Relaxed structures: Ag2S

In strained Ag2S, one S atom in 8 was replaced by N, Cl or Br. All runs used one cell of 24 atoms, in which the atoms and the lattice normal to the strained plane relaxed.

Ag2S (Cmcm), under -2.4% of biaxial strain in the (001) plane, relaxed in PBEsol (VASP):
{"group": "Cmcm", "cell": {"a": 4.54, "b": 6.779, "c": 7.5}, "sites": [["Ag", "4b", 0, 0.5, 0], ["Ag", "4c", 0, 0.0993, 0.25], ["S", "4c", 0, 0.2799, 0.75]]}

N substituting for S in Ag2S (Cmcm), under -2.4% of biaxial strain in the (001) plane, 1 in 8, relaxed in PBEsol (VASP):
{"group": "Fmm2", "cell": {"a": 9.081, "b": 14.758, "c": 13.559}, "sites": [["Ag", "4a", 0, 0, 0.3899], ["Ag", "4a", 0, 0, 0.8006], ["Ag", "8b", 0.25, 0.25, 0.1739], ["Ag", "8c", 0, 0.1199, 0.6313], ["Ag", "8c", 0, 0.1224, 0.1192], ["Ag", "8c", 0, 0.2421, 0.4222], ["Ag", "8d", 0.2374, 0, 0.5518], ["Ag", "16e", 0.2496, 0.1229, 0.875], ["N", "4a", 0, 0, 0.5499], ["S", "4a", 0, 0, 0.0039], ["S", "8b", 0.25, 0.25, 0.4847], ["S", "8c", 0, 0.2477, 0.2322], ["S", "8d", 0.2285, 0, 0.2626]]}

Cl substituting for S in Ag2S (Cmcm), under -2.4% of biaxial strain in the (001) plane, 1 in 8, relaxed in PBEsol (VASP):
{"group": "Fmm2", "cell": {"a": 9.081, "b": 15.789, "c": 13.559}, "sites": [["Ag", "4a", 0, 0, 0.391], ["Ag", "4a", 0, 0, 0.8092], ["Ag", "8b", 0.25, 0.25, 0.1804], ["Ag", "8c", 0, 0.1376, 0.6862], ["Ag", "8c", 0, 0.152, 0.0303], ["Ag", "8c", 0, 0.2129, 0.3913], ["Ag", "8d", 0.1625, 0, 0.1288], ["Ag", "16e", 0.1967, 0.1383, 0.8596], ["Cl", "4a", 0, 0, 0.5774], ["S", "4a", 0, 0, 0.995], ["S", "8b", 0.25, 0.25, 0.4788], ["S", "8c", 0, 0.2067, 0.2035], ["S", "8d", 0.2286, 0, 0.295]]}

Br substituting for S in Ag2S (Cmcm), under -2.4% of biaxial strain in the (001) plane, 1 in 8, relaxed in PBEsol (VASP):
{"group": "Fmm2", "cell": {"a": 9.081, "b": 15.11, "c": 13.559}, "sites": [["Ag", "4a", 0, 0, 0.2712], ["Ag", "4a", 0, 0, 0.8518], ["Ag", "8b", 0.25, 0.25, 0.1754], ["Ag", "8c", 0, 0.0942, 0.6665], ["Ag", "8c", 0, 0.1365, 0.1158], ["Ag", "8c", 0, 0.2435, 0.9221], ["Ag", "8d", 0.2426, 0, 0.5791], ["Ag", "16e", 0.2468, 0.1278, 0.3724], ["Br", "4a", 0, 0, 0.4733], ["S", "4a", 0, 0, 0.0272], ["S", "8b", 0.25, 0.25, 0.4862], ["S", "8c", 0, 0.2448, 0.7333], ["S", "8d", 0.2399, 0, 0.7652]]}
